Magnetic moments of Na3IrNi2O6 (C2/m)

The starting structure is that of Na3SbFe2O6 (C2/m), with Fe replaced by Ni, and Sb replaced by Ir.

Method
VASP relaxed the atoms and the lattice in PBE+U, with PBE PAW potentials (O, Na_pv, Ni_pv, Ir), a 520 eV cutoff, Gaussian smearing of 0.05 eV, U = 6.2 eV on Ni d and 5×5×2 k-points along the computed cell's own vectors. r2SCAN was run once at that geometry, with no U, from the same starting spins. The spins are collinear and spin–orbit coupling is left out, so no moment has an orbital part. An atom's moment is the part within a sphere round it, so the atoms' moments needn't add up to the cell's. In a test, such moments on V to Ni lay typically 0.2 to 0.4 μB from measured ordered moments. In a test, a search of spin orders like the one below ended with antiparallel spins for three in four known antiferromagnets, and with parallel ones for seven in eight ferromagnets.

Computing times, on virtual CPUs of a shared server
Method | k-points | Work | Runs | Total CPU time
PBE+U (VASP) | 5×5×2 | 1 cell of 24 atoms, relaxed | 18 | 11 h
r2SCAN (VASP) | 5×5×2 | 1 cell of 24 atoms, fixed geometry | 1 | 73 min
A total includes any relaxation, mostly from another method's geometry, and further runs for band edges, spin states, other properties or references, whose cells and meshes can differ.

In a metal, r2SCAN tends to overstate moments. The PBE+U formation energy is against the pure elements, each relaxed by the same method but with no U on Ni. It includes the fitted corrections of Wang et al. (2021) that the Materials Project uses: −0.687 eV for each O and −2.541 eV for each Ni. In a test on known compounds, such values lay typically 0.05 eV per atom from measured enthalpies, and over 0.18 in one case of ten. It doesn't show whether the crystal is stable against other compounds.

Structure
The crystal is monoclinic (C2/m). Its 24-atom cell in fractional coordinates:
a, b, c = 5.356, 5.356, 10.718 Å; α, β, γ = 85.25°, 85.25°, 120°
O 0.5338 0.2143 0.3991
O 0.2857 0.9662 0.1009
O 0.9662 0.2857 0.1009
O 0.2143 0.5338 0.3991
O 0.6479 0.6479 0.1005
O 0.8521 0.8521 0.3995
O 0.0338 0.7143 0.8991
O 0.7857 0.4662 0.6009
O 0.4662 0.7857 0.6009
O 0.7143 0.0338 0.8991
O 0.1479 0.1479 0.6005
O 0.3521 0.3521 0.8995
Na 0.25 0.25 0.25
Na 0.9209 0.5791 0.25
Na 0.5791 0.9209 0.25
Na 0.75 0.75 0.75
Na 0.4209 0.0791 0.75
Na 0.0791 0.4209 0.75
Ni 0.3334 0.6666 0
Ni 0.6666 0.3334 0
Ni 0.8334 0.1666 0.5
Ni 0.1666 0.8334 0.5
Ir 0 0 0
Ir 0.5 0.5 0.5

Spin moments in μB, in the same order of atoms:
PBE+U: 0.04 −0.04 −0.04 0.04 −0.05 0.05 −0.04 0.04 0.04 −0.04 0.05 −0.05 0.00 0.00 0.00 0.00 0.00 0.00 1.74 1.74 −1.74 −1.74 −1.08 1.08
r2SCAN: 0.00 0.00 0.00 0.00 0.01 −0.01 0.00 0.00 0.00 0.00 −0.01 0.01 0.00 0.00 0.00 0.00 0.00 0.00 −1.56 −1.56 1.56 1.56 1.03 −1.03

Results
Property | Method and value
Net spin moment of the 24-atom cell | PBE+U gives 0.00 μB, r2SCAN gives 0.02 μB
Formation energy | PBE+U gives −1.523 eV/atom
Volume | PBE+U gives 10.94 Å³ per atom

In PBE+U the state given has antiparallel spins that cancel, and no gap or one of under 0.1 eV. Its spins started with sizes of 3 μB on Ni and 1 μB on Ir. The cell was doubled to hold this order. The crystal was first relaxed from a start with parallel spins, and two other patterns of signs were then tried at that geometry. The lower lay 72 meV per atom of Ir or Ni below the first state, so it was relaxed in its turn and is the one given. The first had parallel spins, with a net moment of 12.00 μB for this cell. An order that wasn't tried may lie lower. The relaxation kept the symmetry of the atoms and their starting spins. Any distortions of under 0.02 Å were then averaged out.